Crystal record: Fe2Co2Ni (R3m)

The starting structure is that of Co (Fm-3m), with 2/5 of the Co replaced by Fe and 1/5 of the Co replaced by Ni in one ordered arrangement.

Method
We optimised the atoms and lattice with plane-wave PBE, keeping the symmetry. For comparison we relaxed it with the machine-learned potential SevenNet-0.

Computing times, on virtual CPUs of a shared Intel Xeon (Granite Rapids) server
Method | k-points | One run
PBE | 17×17×17 | 93 s on 16 CPUs
SevenNet-0 | n/a | under 1 s on 1 CPU
One run is the wall time to compute the 5-atom cell from scratch, at fixed geometry with those k-points, plus any analysis of its bands, orbitals and charges, which differs between methods.

A machine-learned potential finds that this structure, once disturbed, distorts and gains at least 19 meV per atom. The density of states is a broadened average over interpolated bands, and can be 20% or more from the value at the Fermi level itself. Bulk Fe2Co2Ni was computed with parallel spins. At its relaxed geometry under PBE, the lower of two antiparallel starts ends about 20 meV per magnetic atom higher, and no other order was tried.

Structure
The crystal is trigonal (R3m). Its primitive cell in POSCAR format:
Fe2Co2Ni
1.0
2.5091 0 0
1.2545 -2.1729 0
-1.2545 0.7243 -10.3456
Fe Co Ni
2 2 1
Direct
0.2013 0.2013 0.6039
0.7984 0.7984 0.3952
0.9992 0.9992 0.9977
0.602 0.602 0.806
0.3991 0.3991 0.1972

Properties
Property | Method and value
Formation energy (eV/atom) | PBE gives 0.041, SevenNet-0 gives 0.067
Spin moment per atom (μB) | PBE gives 1.80
Volume per atom (Å³) | PBE gives 11.28, SevenNet-0 gives 11.23
Bulk modulus (GPa) | SevenNet-0 gives 104
Density of states at E_F (states/eV per atom) | PBE gives 0.95

It has no band gap in PBE, and the states at the Fermi level are mainly Fe d and Co d. The force field MEAM disagrees on the bulk modulus, giving 192 GPa.

Stability
At 0 K, SevenNet-0 finds it unstable, with imaginary vibration in a supercell of 80 atoms (down to 47i cm⁻¹). In PBE it is unstable against its elements.